Crystal record: ZrNb2MoN4 (P3m1)

ZrNb2MoN4 was modelled from ZrW2MoN4 (P3m1; itself made from MoN by substitution) by replacing W by Nb.

We optimised the atoms and lattice with plane-wave r2SCAN in VASP, keeping the symmetry. For comparison we relaxed it with PBEsol (GPAW) and the machine-learned potential PET-OMat-S.

Computing times, on virtual CPUs of a shared Intel Xeon server
Method | k-points | One run
r2SCAN (VASP) | 14×14×3 | not given
r2SCAN (GPAW) | 14×14×3 | 3.1 min on 6 CPUs
PBEsol (GPAW) | 14×14×3 | 1.9 min on 4 CPUs
rSCAN (VASP) | 14×14×3 | not given
PET-OMat-S | n/a | under 1 s on 1 CPU
One run is the wall time to compute the 8-atom cell from scratch, at fixed geometry with those k-points, plus any analysis of its bands, orbitals and charges, which differs between methods.

A machine-learned potential finds that this structure, once disturbed, distorts and gains at least 7 meV per atom. The density of states is a broadened average over interpolated bands, and can be 20% or more from the value at the Fermi level itself.

data_ZrNb2MoN4
_symmetry_space_group_name_H-M 'P3m1'
_symmetry_Int_Tables_number 156
_cell_length_a 2.949
_cell_length_b 2.949
_cell_length_c 11.664
_cell_angle_alpha 90
_cell_angle_beta 90
_cell_angle_gamma 120
loop_
_atom_site_label
_atom_site_fract_x
_atom_site_fract_y
_atom_site_fract_z
N1 0.6667 0.3333 0.1255
N2 0.3333 0.6667 0.3711
N3 0.6667 0.3333 0.618
N4 0.3333 0.6667 0.8861
Zr1 0 0 0.752
Mo1 0 0 0.0022
Nb1 0 0 0.2473
Nb2 0 0 0.4979

Property | r2SCAN | PBEsol | PET-OMat-S
Formation energy (eV/atom) | −1.076 | −1.118 | −0.902
Volume per atom (Å³) | 10.98 | 10.69 | 11.18
Bulk modulus (GPa) | n/a | n/a | 279
Density of states at E_F (states/eV per atom) | 0.31 | 0.31 | n/a

It has no band gap in r2SCAN, and the states at the Fermi level are mainly Nb d and Mo d.

At 0 K, PET-OMat-S finds it unstable, with imaginary vibration in a supercell of 32 atoms (down to 177i cm⁻¹).